Crystal record: CsRb3Fe2O5 (C2/c)

The starting structure is that of Rb4Fe2O5 (C2/c), with the Rb on one of its sites replaced by Cs.

Method
VASP relaxed the atoms and the lattice in PBE+U, with PBE PAW potentials (O, Fe_pv, Rb_sv, Cs_sv), a 520 eV cutoff, Gaussian smearing of 0.05 eV, U = 5.3 eV on Fe d and 4×4×3 k-points along the computed cell's own vectors. r2SCAN was run once at that geometry, with no U, from the same starting spins. The spins are collinear and spin–orbit coupling is left out, so no moment has an orbital part. An atom's moment is the part within a sphere round it, so the atoms' moments needn't add up to the cell's. In a test, such moments on V to Ni lay typically 0.2 to 0.4 μB from measured ordered moments. In a test, a search of spin orders like the one below ended with antiparallel spins for three in four known antiferromagnets, and with parallel ones for seven in eight ferromagnets.

Computing times, on virtual CPUs of a shared server
Method | k-points | Work | Runs | Total CPU time
PBE+U (VASP) | 4×4×3 | 1 cell of 22 atoms, relaxed | 7 | 7.1 h
r2SCAN (VASP) | 4×4×3 | 1 cell of 22 atoms, fixed geometry | 1 | 2.1 h
A total includes any relaxation, mostly from another method's geometry, and further runs for band edges, spin states, other properties or references, whose cells and meshes can differ.

The PBE+U formation energy is against the pure elements, each relaxed by the same method but with no U on Fe. It includes the fitted corrections of Wang et al. (2021) that the Materials Project uses: −0.687 eV for each O and −2.256 eV for each Fe. In a test on known compounds, such values lay typically 0.05 eV per atom from measured enthalpies, and over 0.18 in one case of ten. It doesn't show whether the crystal is stable against other compounds.

Results
Property | Method and value
Net spin moment of the 22-atom cell | PBE+U gives 0.00 μB, r2SCAN gives 0.00 μB
Formation energy | PBE+U gives −1.670 eV/atom
Volume | PBE+U gives 21.70 Å³ per atom

In PBE+U the state given has antiparallel spins that cancel, and a gap at the computed k-points. Its spins started with sizes of 5 μB on Fe. The crystal was first relaxed from a start with parallel spins, and two other patterns of signs were then tried at that geometry. The lower lay 113 meV per atom of Fe below the first state, so it was relaxed in its turn and is the one given. The first had parallel spins, with a net moment of 20.00 μB for this cell. An order that wasn't tried may lie lower. The relaxation kept the symmetry of the atoms and their starting spins. Any distortions of under 0.02 Å were then averaged out.

Structure
The crystal is monoclinic (C2/c). Its 22-atom cell in JSON:
{"lattice_angstrom": [[3.663, -9.0713, -0.0062], [3.663, 9.0713, -0.0062], [-1.8052, 0.0, 7.188]], "species": ["O", "O", "O", "O", "O", "O", "O", "O", "O", "O", "Fe", "Fe", "Fe", "Fe", "Rb", "Rb", "Rb", "Rb", "Rb", "Rb", "Cs", "Cs"], "fractional": [[0.3485, 0.1874, 0.045], [0.9751, 0.2818, 0.1364], [0.1874, 0.3485, 0.545], [0.0249, 0.7182, 0.8636], [0.2818, 0.9751, 0.6364], [0.5, 0.0, 0.0], [0.8126, 0.6515, 0.455], [0.7182, 0.0249, 0.3636], [0.6515, 0.8126, 0.955], [0.0, 0.5, 0.5], [0.9879, 0.3035, 0.4044], [0.3035, 0.9879, 0.9044], [0.0121, 0.6965, 0.5956], [0.6965, 0.0121, 0.0956], [0.9816, 0.0184, 0.75], [0.0184, 0.9816, 0.25], [0.8325, 0.4705, 0.1167], [0.5295, 0.1675, 0.3833], [0.4705, 0.8325, 0.6167], [0.1675, 0.5295, 0.8833], [0.5362, 0.4638, 0.75], [0.4638, 0.5362, 0.25]]}

Spin moments in μB, in the same order of atoms:
PBE+U: 0.20 0.00 0.20 0.00 0.00 0.00 −0.20 0.00 −0.20 0.00 4.11 4.11 −4.11 −4.11 0.00 0.00 0.00 0.00 0.00 0.00 0.00 0.00
r2SCAN: 0.26 0.00 0.26 0.00 0.00 0.00 −0.26 0.00 −0.26 0.00 3.84 3.84 −3.84 −3.84 0.00 0.00 0.00 0.00 0.00 0.00 0.00 0.00